Hexagonal TlCuSe from first principles

TlCuSe was built from KCuSe (P63/mmc) by replacing K by Tl.

r2SCAN: meta-GGA DFT (VASP), gave the structure
HSE06: hybrid DFT (VASP), at the r2SCAN geometry
PBEsol: plane-wave DFT (VASP), relaxed for itself
PET-MAD-S 1.6: machine-learned potential, relaxed for itself

Computing times, on virtual CPUs of a shared Intel Xeon server
Method | k-points | One run
r2SCAN (VASP) | 7×7×3 | not given
PBEsol (VASP) | 7×7×3 | not given
MS2 (GPAW) | 7×7×3 | 4.5 min on 2 CPUs
TASK (VASP) | 7×7×3 | not given
HSE06 (VASP) | 8×8×4 | not given
HSE12 (VASP) | 4×4×2 | not given
PET-MAD-S 1.6 | n/a | under 1 s on 1 CPU
One run is the wall time to compute the 6-atom cell from scratch, at fixed geometry with those k-points, plus any analysis of its bands, orbitals and charges, which differs between methods. HSE06 (VASP) takes its exact exchange from every second k-point along each axis.

The HSE06 k-mesh misses a band edge, which was reached by a step of 0.23 eV along the r2SCAN bands. Spin-orbit coupling is left out of the properties listed below, though the crystal holds Tl. Optical values are for the mean permittivity over polarisations, from direct transitions, broadened by 0.1 eV or more, and lack excitons, local fields and phonons. They have a k-mesh of their own (12×12×6), which can leave them a few per cent off. For HSE06 they come from the transitions of r2SCAN, all moved by the difference between the direct gaps, which can jump by a few tenths of an eV where that gap changes its k-point or its bands. The onset of absorption is not the band gap. In tests on known crystals, it was typically 23% too low in PBEsol and 8% too low in r2SCAN, but 9% too high with the hybrid HSE06. In tests on transparent crystals, the index at 589 nm was typically 11% too high in PBEsol and 6% too high in r2SCAN, and 3 or 4% off with the hybrid HSE06. In tests on known crystals, the index and extinction at 193 nm were typically 0.1 off, and at times 0.6. A method whose gap is too narrow can find absorption in a crystal that is really transparent at that wavelength.

data_TlCuSe
_symmetry_space_group_name_H-M 'P63/mmc'
_symmetry_Int_Tables_number 194
_cell_length_a 4.123
_cell_length_b 4.123
_cell_length_c 9.731
_cell_angle_alpha 90
_cell_angle_beta 90
_cell_angle_gamma 120
loop_
_atom_site_label
_atom_site_fract_x
_atom_site_fract_y
_atom_site_fract_z
Tl1 0 0 0
Cu1 0.3333 0.6667 0.25
Se1 0.6667 0.3333 0.25

Property | r2SCAN | HSE06 | PBEsol | PET-MAD-S 1.6
Band gap (eV) | 0.11 | 0.57 | 0.00 | n/a
Formation energy (eV/atom) | −0.319 | n/a | −0.214 | −0.323
Volume per atom (Å³) | 23.88 | n/a | 22.80 | 23.85
Onset of strong absorption (10 per μm), in eV | 1.77 | 2.20 | n/a | n/a
Reflectance at 589 nm (%) | 39.9 | 34.7 | 46.8 | n/a
Refractive index at 589 nm | 4.25 | 3.83 | 4.83 | n/a
Extinction coefficient at 193 nm | 1.90 | 2.11 | 1.97 | n/a

At 0 K, PBEsol finds no imaginary vibration at the zone centre, though PET-MAD-S 1.6 finds a vibration that is very soft or unstable.